Crystal record: LaAgGe2Al (I-4m2)

This crystal was derived from LaAgGa2Al (I-4m2) by replacing Ga by Ge.

Method
VASP relaxed the cell in r2SCAN, with PBE PAW potentials (Al, Ge_d, Ag, La), a 500 eV cutoff, Gaussian smearing of 0.1 eV. That geometry also served for the hybrid HSE06 (VASP). A copy was also relaxed with PBEsol (VASP) and the machine-learned potential PET-OMat-S.

Computing times, on virtual CPUs of a shared Intel Xeon server
Method | k-points | One run
r2SCAN (VASP) | 9×9×9 | not given
r2SCAN (GPAW) | 9×9×9 | 2.8 min on 8 CPUs
PBEsol (VASP) | 9×9×9 | not given
HSE06 (VASP) | 8×8×8 | not given
PET-OMat-S | n/a | under 1 s on 1 CPU
One run is the wall time to compute the 5-atom cell from scratch, at fixed geometry with those k-points, plus any analysis of its bands, orbitals and charges, which differs between methods. HSE06 (VASP) takes its exact exchange from every second k-point along each axis.

HSE06 tends to make a metal's bands too wide and its moments too large, so a GGA is often nearer to measurement. The density of states is a broadened average over interpolated bands, and can be 20% or more from the value at the Fermi level itself.

Structure
The crystal is tetragonal (I-4m2). Its primitive cell in fractional coordinates:
a, b, c = 4.208, 4.208, 6.582 Å; α, β, γ = 108.64°, 71.36°, 90°
Al 0.75 0.75 0.5
Ge 0.3882 0.6118 0.2236
Ge 0.6118 0.3882 0.7764
Ag 0.25 0.25 0.5
La 0 0 0

Properties
Property | r2SCAN | HSE06 | PBEsol | PET-OMat-S
Formation energy (eV/atom) | −0.485 | n/a | −0.503 | −0.466
Volume per atom (Å³) | 20.79 | n/a | 20.19 | 21.11
Bulk modulus (GPa) | n/a | n/a | 85 | 75
Density of states at E_F (states/eV per atom) | 0.35 | 0.28 | 0.35 | n/a
Shear modulus (GPa) | n/a | n/a | 29 | 25
Debye temperature from elasticity (K) | n/a | n/a | 252 | 237
Highest phonon at Γ (cm⁻¹) | n/a | n/a | 251 | 238

It has no band gap in r2SCAN. It has none in HSE06 either.

Stability
At 0 K, PBEsol finds no imaginary vibration at the zone centre.